Relaxed structures: VMo5

Films of VMo5 with (100) faces were cut to different thicknesses. Each has the bulk's composition, and bare surfaces. Indices refer to the conventional cell of the ordered crystal (Cmmm). On the cubic axes of the simpler crystal in which V and Mo aren't told apart, (100) is of the type {110}. The in-plane lattice was held at the bulk's, and all atoms relaxed.

The (100) surface of VMo5 (Cmmm), 4.4 Å film, relaxed in r2SCAN (VASP):
12
Lattice="4.424 0 0 0 9.3749 0 0 0 15.1928" pbc="T T F"
Mo 2.212 0 6.553
Mo 0 1.567 6.571
Mo 2.212 3.134 6.606
Mo 2.212 6.241 6.606
Mo 0 7.808 6.571
V 0 4.687 6.701
V 0 0 8.492
Mo 2.212 1.554 8.587
Mo 0 3.121 8.622
Mo 2.212 4.687 8.64
Mo 0 6.254 8.622
Mo 2.212 7.821 8.587

The (100) surface of VMo5 (Cmmm), 4.4 Å film, relaxed in PBEsol (GPAW):
12
Lattice="4.3882 0 0 0 9.3014 0 0 0 15.1928" pbc="T T F"
Mo 2.194 0 6.561
Mo 0 1.555 6.58
Mo 2.194 3.111 6.609
Mo 2.194 6.191 6.609
Mo 0 7.746 6.58
V 0 4.651 6.689
V 0 0 8.503
Mo 2.194 1.54 8.584
Mo 0 3.096 8.613
Mo 2.194 4.651 8.632
Mo 0 6.206 8.613
Mo 2.194 7.761 8.584

The (100) surface of VMo5 (Cmmm), 6.6 Å film, relaxed in r2SCAN (VASP):
18
Lattice="4.424 0 0 0 9.3749 0 0 0 17.3856" pbc="T T F"
Mo 2.212 3.144 6.528
Mo 2.212 6.231 6.528
Mo 2.212 0 6.563
Mo 0 1.559 6.57
V 0 4.687 6.607
Mo 0 7.816 6.57
V 0 0 8.693
Mo 2.212 1.556 8.693
Mo 0 3.127 8.693
Mo 2.212 4.687 8.693
Mo 0 6.247 8.693
Mo 2.212 7.819 8.693
Mo 2.212 0 10.822
Mo 0 1.559 10.816
V 0 4.687 10.779
Mo 0 7.816 10.816
Mo 2.212 3.144 10.858
Mo 2.212 6.231 10.858

The (100) surface of VMo5 (Cmmm), 6.6 Å film, relaxed in PBEsol (GPAW):
18
Lattice="4.3882 0 0 0 9.3014 0 0 0 17.3856" pbc="T T F"
Mo 2.194 3.117 6.544
Mo 2.194 6.185 6.544
Mo 2.194 0 6.569
Mo 0 1.546 6.585
V 0 4.651 6.614
Mo 0 7.756 6.585
V 0 0 8.693
Mo 2.194 1.544 8.693
Mo 0 3.107 8.693
Mo 2.194 4.651 8.693
Mo 0 6.195 8.693
Mo 2.194 7.757 8.693
Mo 2.194 0 10.816
Mo 0 1.546 10.8
Mo 2.194 3.117 10.842
V 0 4.651 10.771
Mo 2.194 6.185 10.842
Mo 0 7.756 10.8

The (100) surface of VMo5 (Cmmm), 8.8 Å film, relaxed in r2SCAN (VASP):
24
Lattice="4.424 0 0 0 9.3749 0 0 0 19.5784" pbc="T T F"
Mo 2.212 0 6.541
Mo 2.212 3.143 6.542
Mo 2.212 6.232 6.542
Mo 0 1.563 6.556
V 0 4.687 6.619
Mo 0 7.812 6.556
V 0 0 8.649
Mo 2.212 1.554 8.665
Mo 0 3.127 8.69
Mo 2.212 4.687 8.691
Mo 0 6.248 8.69
Mo 2.212 7.821 8.665
Mo 2.212 0 10.887
Mo 0 1.561 10.888
Mo 2.212 3.133 10.913
V 0 4.687 10.93
Mo 2.212 6.242 10.913
Mo 0 7.814 10.888
V 0 0 12.959
Mo 2.212 1.545 13.036
Mo 0 3.125 13.023
Mo 2.212 4.687 13.037
Mo 0 6.25 13.023
Mo 2.212 7.83 13.036

The (100) surface of VMo5 (Cmmm), 8.8 Å film, relaxed in PBEsol (GPAW):
24
Lattice="4.3882 0 0 0 9.3014 0 0 0 19.5784" pbc="T T F"
Mo 2.194 0 6.562
Mo 0 1.549 6.579
Mo 2.194 3.115 6.567
V 0 4.651 6.63
Mo 2.194 6.187 6.567
Mo 0 7.753 6.579
V 0 0 8.665
Mo 2.194 1.543 8.677
Mo 0 3.104 8.7
Mo 2.194 4.651 8.698
Mo 0 6.198 8.7
Mo 2.194 7.759 8.677
Mo 2.194 0 10.88
Mo 0 1.547 10.878
Mo 2.194 3.108 10.902
V 0 4.651 10.914
Mo 2.194 6.193 10.902
Mo 0 7.754 10.878
V 0 0 12.948
Mo 2.194 1.536 13.012
Mo 0 3.102 13
Mo 2.194 4.651 13.016
Mo 0 6.2 13
Mo 2.194 7.765 13.012
